Relaxed structures: TaPt2Ni

The crystal structure of TaPt2Ni was changed from Pmmn to I-4m2 or I4/mmm. The composition was held, and the atoms and the lattice relaxed within each structure's symmetry.

TaPt2Ni (Pmmn), relaxed in PBEsol (our DFT code):
{"group": "Pmmn", "origin": 2, "cell": {"a": 4.417, "b": 5.406, "c": 4.785}, "sites": [["Ni", "2b", 0.25, 0.75, 0.1664], ["Pt", "4e", 0.25, 0.0012, 0.6737], ["Ta", "2a", 0.25, 0.25, 0.1536]]}

TaPt2Ni (Pmmn), relaxed in rev-vdW-DF2 (VASP):
{"group": "Pmmn", "origin": 2, "cell": {"a": 4.45, "b": 5.445, "c": 4.815}, "sites": [["Ni", "2b", 0.25, 0.75, 0.1664], ["Pt", "4e", 0.25, 0.001, 0.6744], ["Ta", "2a", 0.25, 0.25, 0.154]]}

TaPt2Ni (Pmmn), relaxed in r2SCAN-L (VASP):
{"group": "Pmmn", "origin": 2, "cell": {"a": 4.47, "b": 5.469, "c": 4.828}, "sites": [["Ni", "2b", 0.25, 0.75, 0.1658], ["Pt", "4e", 0.25, 0.0007, 0.6753], ["Ta", "2a", 0.25, 0.25, 0.1538]]}

TaPt2Ni (Pmmn), relaxed in HISS+SOC (our DFT code):
{"group": "Pmmn", "origin": 2, "cell": {"a": 4.422, "b": 5.384, "c": 4.77}, "sites": [["Ni", "2b", 0.25, 0.75, 0.1634], ["Pt", "4e", 0.25, 0.001, 0.6729], ["Ta", "2a", 0.25, 0.25, 0.1511]]}

TaPt2Ni (Pmmn), relaxed in HSE06 (our DFT code):
{"group": "Pmmn", "origin": 2, "cell": {"a": 4.437, "b": 5.408, "c": 4.792}, "sites": [["Ni", "2b", 0.25, 0.75, 0.1638], ["Pt", "4e", 0.25, 0.0009, 0.6736], ["Ta", "2a", 0.25, 0.25, 0.1517]]}

TaPt2Ni (I-4m2), relaxed in PBEsol (our DFT code):
{"group": "I-4m2", "cell": {"a": 3.819, "c": 7.862}, "sites": [["Ni", "2d", 0, 0.5, 0.75], ["Pt", "2b", 0, 0, 0.5], ["Pt", "2c", 0, 0.5, 0.25], ["Ta", "2a", 0, 0, 0]]}

TaPt2Ni (I-4m2), relaxed in rev-vdW-DF2 (VASP):
{"group": "I-4m2", "cell": {"a": 3.844, "c": 7.923}, "sites": [["Ni", "2d", 0, 0.5, 0.75], ["Pt", "2b", 0, 0, 0.5], ["Pt", "2c", 0, 0.5, 0.25], ["Ta", "2a", 0, 0, 0]]}

TaPt2Ni (I-4m2), relaxed in r2SCAN-L (VASP):
{"group": "I-4m2", "cell": {"a": 3.857, "c": 7.958}, "sites": [["Ni", "2d", 0, 0.5, 0.75], ["Pt", "2b", 0, 0, 0.5], ["Pt", "2c", 0, 0.5, 0.25], ["Ta", "2a", 0, 0, 0]]}

TaPt2Ni (I-4m2), relaxed in HISS+SOC (our DFT code):
{"group": "I-4m2", "cell": {"a": 3.806, "c": 7.872}, "sites": [["Ni", "2d", 0, 0.5, 0.75], ["Pt", "2b", 0, 0, 0.5], ["Pt", "2c", 0, 0.5, 0.25], ["Ta", "2a", 0, 0, 0]]}

TaPt2Ni (I4/mmm), relaxed in PBEsol (our DFT code):
{"group": "I4/mmm", "cell": {"a": 3.833, "c": 7.781}, "sites": [["Ni", "2b", 0, 0, 0.5], ["Pt", "4d", 0, 0.5, 0.25], ["Ta", "2a", 0, 0, 0]]}

TaPt2Ni (I4/mmm), relaxed in rev-vdW-DF2 (VASP):
{"group": "I4/mmm", "cell": {"a": 3.862, "c": 7.822}, "sites": [["Ni", "2b", 0, 0, 0.5], ["Pt", "4d", 0, 0.5, 0.25], ["Ta", "2a", 0, 0, 0]]}

TaPt2Ni (I4/mmm), relaxed in r2SCAN-L (VASP):
{"group": "I4/mmm", "cell": {"a": 3.88, "c": 7.836}, "sites": [["Ni", "2b", 0, 0, 0.5], ["Pt", "4d", 0, 0.5, 0.25], ["Ta", "2a", 0, 0, 0]]}

TaPt2Ni (I4/mmm), relaxed in HISS+SOC (our DFT code):
{"group": "I4/mmm", "cell": {"a": 3.822, "c": 7.771}, "sites": [["Ni", "2b", 0, 0, 0.5], ["Pt", "4d", 0, 0.5, 0.25], ["Ta", "2a", 0, 0, 0]]}

TaPt2Ni (I4/mmm), relaxed in HSE06 (our DFT code):
{"group": "I4/mmm", "cell": {"a": 3.839, "c": 7.799}, "sites": [["Ni", "2b", 0, 0, 0.5], ["Pt", "4d", 0, 0.5, 0.25], ["Ta", "2a", 0, 0, 0]]}
